Relaxed structures: TaNb2W2Mo

Films of TaNb2W2Mo with (010) faces were cut to different thicknesses. Each has the bulk's composition, and bare surfaces. Indices refer to the conventional cell of the ordered crystal (Amm2). The in-plane lattice was held at the bulk's, and all atoms relaxed.

TaNb2W2Mo (Amm2), relaxed in PBEsol:
{"group": "Amm2", "cell": {"a": 3.191, "b": 4.512, "c": 13.681}, "sites": [["Mo", "2a", 0, 0, 0.997], ["Nb", "2a", 0, 0, 0.6696], ["Nb", "2b", 0.5, 0, 0.1665], ["Ta", "2b", 0.5, 0, 0.4971], ["W", "2a", 0, 0, 0.3331], ["W", "2b", 0.5, 0, 0.8367]]}

TaNb2W2Mo (Amm2), relaxed in r2SCAN+SOC:
{"group": "Amm2", "cell": {"a": 3.211, "b": 4.533, "c": 13.815}, "sites": [["Mo", "2a", 0, 0, 0.9966], ["Nb", "2a", 0, 0, 0.67], ["Nb", "2b", 0.5, 0, 0.1664], ["Ta", "2b", 0.5, 0, 0.4967], ["W", "2a", 0, 0, 0.333], ["W", "2b", 0.5, 0, 0.8373]]}

The (010) surface of TaNb2W2Mo (Amm2), 4.5 Å film, relaxed in r2SCAN:
12
Lattice="13.8171 0 0 0 3.2097 0 0 0 15.2564" pbc="T T F"
Nb 2.382 0 6.404
Ta 0.007 1.605 6.474
Nb 9.153 1.605 6.547
W 11.42 0 6.59
Mo 6.937 0 6.749
W 4.645 1.605 6.734
Mo 0.028 0 8.507
W 11.554 1.605 8.522
W 4.511 0 8.666
Nb 2.244 1.605 8.709
Ta 6.915 1.605 8.782
Nb 9.29 0 8.853

The (010) surface of TaNb2W2Mo (Amm2), 4.5 Å film, relaxed in PBEsol:
12
Lattice="13.6813 0 0 0 3.1915 0 0 0 15.2564" pbc="T T F"
Nb 2.349 0 6.423
Ta 0.006 1.596 6.471
W 11.321 0 6.586
Nb 9.062 1.596 6.56
Mo 6.864 0 6.741
W 4.602 1.596 6.729
Mo 0.023 0 8.515
W 11.443 1.596 8.527
W 4.48 0 8.67
Nb 2.221 1.596 8.697
Nb 9.19 0 8.833
Ta 6.846 1.596 8.785

The (010) surface of TaNb2W2Mo (Amm2), 4.5 Å film, relaxed in r2SCAN+SOC:
12
Lattice="13.8148 0 0 0 3.2109 0 0 0 15.2564" pbc="T T F"
Nb 2.384 0 6.406
Ta 0.002 1.605 6.475
Nb 9.153 1.605 6.55
W 11.42 0 6.585
Mo 6.93 0 6.743
W 4.648 1.605 6.727
Mo 0.023 0 8.513
W 11.555 1.605 8.53
W 4.513 0 8.672
Nb 2.245 1.605 8.707
Ta 6.91 1.605 8.781
Nb 9.291 0 8.85

The (010) surface of TaNb2W2Mo (Amm2), 6.8 Å film, relaxed in r2SCAN:
18
Lattice="13.8171 0 0 0 3.2097 0 0 0 17.5129" pbc="T T F"
Nb 2.401 0 6.424
Mo 6.815 0 6.541
Nb 9.237 1.605 6.457
Ta 13.74 1.605 6.543
W 11.503 0 6.582
W 4.672 1.605 6.596
W 4.595 0 8.756
Nb 9.229 0 8.756
Mo 13.804 0 8.756
Nb 2.299 1.605 8.756
Ta 6.89 1.605 8.756
W 11.525 1.605 8.756
W 11.503 0 10.931
W 4.672 1.605 10.917
Mo 6.815 0 10.972
Ta 13.74 1.605 10.97
Nb 2.401 0 11.089
Nb 9.237 1.605 11.056

The (010) surface of TaNb2W2Mo (Amm2), 6.8 Å film, relaxed in PBEsol:
18
Lattice="13.6813 0 0 0 3.1915 0 0 0 17.5129" pbc="T T F"
Nb 2.359 0 6.449
Nb 9.132 1.596 6.474
Ta 13.62 1.596 6.548
Mo 6.773 0 6.56
W 11.389 0 6.596
W 4.616 1.596 6.607
W 4.549 0 8.756
Nb 9.136 0 8.756
Mo 13.674 0 8.756
Nb 2.273 1.596 8.756
Ta 6.831 1.596 8.756
W 11.413 1.596 8.756
W 11.389 0 10.917
W 4.616 1.596 10.906
Mo 6.773 0 10.953
Nb 9.132 1.596 11.039
Ta 13.62 1.596 10.965
Nb 2.359 0 11.064

The (010) surface of TaNb2W2Mo (Amm2), 6.8 Å film, relaxed in r2SCAN+SOC:
18
Lattice="13.8148 0 0 0 3.2109 0 0 0 17.5129" pbc="T T F"
Nb 2.399 0 6.429
Mo 6.82 0 6.54
Nb 9.226 1.605 6.46
Ta 13.74 1.605 6.545
W 11.498 0 6.582
W 4.676 1.605 6.596
W 4.597 0 8.756
Nb 9.227 0 8.756
Mo 13.8 0 8.756
Nb 2.3 1.605 8.756
Ta 6.889 1.605 8.756
W 11.525 1.605 8.756
W 11.498 0 10.931
W 4.676 1.605 10.917
Mo 6.82 0 10.973
Ta 13.74 1.605 10.968
Nb 2.399 0 11.084
Nb 9.226 1.605 11.053

The (010) surface of TaNb2W2Mo (Amm2), 9.0 Å film, relaxed in r2SCAN:
24
Lattice="13.8171 0 0 0 3.2097 0 0 0 19.7693" pbc="T T F"
Nb 2.415 0 6.417
Nb 9.21 1.605 6.475
Ta 13.739 1.605 6.521
Mo 6.821 0 6.566
W 11.496 0 6.57
W 4.685 1.605 6.62
Nb 9.238 0 8.736
Mo 13.788 0 8.71
Nb 2.307 1.605 8.706
W 11.541 1.605 8.726
W 4.603 0 8.772
Ta 6.878 1.605 8.778
Nb 2.329 0 11.033
W 11.511 0 10.997
W 4.632 1.605 11.044
Ta 13.786 1.605 10.991
Mo 6.879 0 11.06
Nb 9.216 1.605 11.063
W 11.594 1.605 13.15
W 4.587 0 13.199
Mo 13.73 0 13.203
Ta 6.83 1.605 13.248
Nb 2.302 1.605 13.294
Nb 9.323 0 13.352

The (010) surface of TaNb2W2Mo (Amm2), 9.0 Å film, relaxed in PBEsol:
24
Lattice="13.6813 0 0 0 3.1915 0 0 0 19.7693" pbc="T T F"
Nb 2.374 0 6.453
Nb 9.117 1.596 6.501
Ta 13.615 1.596 6.532
Mo 6.771 0 6.591
W 11.378 0 6.585
W 4.636 1.596 6.633
Nb 9.144 0 8.749
Mo 13.655 0 8.711
Nb 2.282 1.596 8.713
W 11.424 1.596 8.731
W 4.558 0 8.776
Ta 6.816 1.596 8.786
Nb 2.303 0 11.02
W 11.399 0 10.994
W 4.583 1.596 11.038
Ta 13.656 1.596 10.984
Mo 6.814 0 11.058
Nb 9.123 1.596 11.056
W 11.477 1.596 13.136
W 4.537 0 13.184
Mo 13.612 0 13.178
Ta 6.774 1.596 13.237
Nb 9.214 0 13.317
Nb 2.276 1.596 13.268

The (010) surface of TaNb2W2Mo (Amm2), 9.0 Å film, relaxed in r2SCAN+SOC:
24
Lattice="13.8148 0 0 0 3.2109 0 0 0 19.7693" pbc="T T F"
Nb 2.414 0 6.421
Nb 9.203 1.605 6.479
Ta 13.737 1.605 6.523
Mo 6.825 0 6.568
W 11.489 0 6.57
W 4.69 1.605 6.622
Nb 9.237 0 8.741
Mo 13.783 0 8.709
Nb 2.307 1.605 8.706
W 11.539 1.605 8.726
W 4.604 0 8.773
Ta 6.877 1.605 8.781
Nb 2.329 0 11.028
W 11.511 0 10.996
W 4.632 1.605 11.044
Ta 13.785 1.605 10.988
Mo 6.876 0 11.061
Nb 9.214 1.605 11.064
W 11.597 1.605 13.147
W 4.582 0 13.2
Mo 13.732 0 13.201
Ta 6.829 1.605 13.247
Nb 9.321 0 13.348
Nb 2.296 1.605 13.29
